Relaxed structures: In5Se

Films of In5Se with (010) faces were cut to different thicknesses. Each has the bulk's composition, and bare surfaces. The in-plane lattice was held at the bulk's, and all atoms relaxed.

The (010) surface of In5Se (Cm), 3.8 Å film, relaxed in PBEsol (VASP):
12
Lattice="10.409 -0.0346 0 -1.3752 7.8753 0 0 0 14.9196" pbc="T T F"
In 2.002 1.823 5.929
Se 0.031 6.938 5.88
In 5.379 3.841 6.35
In 8.543 5.076 6.933
In 7.307 1.444 7.141
In 4.223 6.569 7.321
In -0.294 2.649 7.599
In 1.415 5.399 7.779
In 4.026 1.155 7.987
In -0.513 7.796 8.57
Se 5.923 2.983 9.04
In 6.519 5.743 8.991

The (010) surface of In5Se (Cm), 5.8 Å film, relaxed in PBEsol (VASP):
18
Lattice="10.409 -0.0346 0 -1.3752 7.8753 0 0 0 16.8393" pbc="T T F"
Se 0.406 6.662 6.385
In 3.813 4.239 6.627
In 8.752 4.608 6.557
In 2.111 1.676 6.662
In 4.71 7.085 6.701
In 7.783 1.645 6.785
In 4.28 0.737 8.42
In -0.103 2.694 8.42
Se 5.776 3.125 8.42
In 1.512 5.237 8.42
In 6.739 5.896 8.42
In -1.305 7.585 8.42
In 7.783 1.645 10.055
In 4.71 7.085 10.138
In 2.111 1.676 10.177
In 3.813 4.239 10.212
In 8.752 4.608 10.282
Se 0.406 6.662 10.454

The (010) surface of In5Se (Cm), 7.7 Å film, relaxed in PBEsol (VASP):
24
Lattice="10.409 -0.0346 0 -1.3752 7.8753 0 0 0 18.7589" pbc="T T F"
Se -0.261 7.055 6.09
In 5.184 3.708 6.192
In 8.357 4.755 6.546
In 2.389 1.825 6.571
In 7.557 1.435 6.712
In 4.403 6.61 6.902
In 1.583 5.611 7.595
In -0.032 3.035 8.089
In 10.021 0.034 8.185
In 4.39 0.71 8.62
Se 6.212 2.842 8.817
In 6.543 5.881 8.819
In 2.026 1.961 9.94
Se 0.32 6.797 9.942
In 8.907 4.631 10.139
In 4.129 3.989 10.574
In 4.485 6.956 10.67
In 7.475 1.656 11.164
In -0.113 2.69 11.857
In 1.665 5.39 12.047
In 3.84 0.834 12.213
In 6.906 5.746 12.188
In -0.708 7.663 12.567
Se 5.631 3.1 12.669
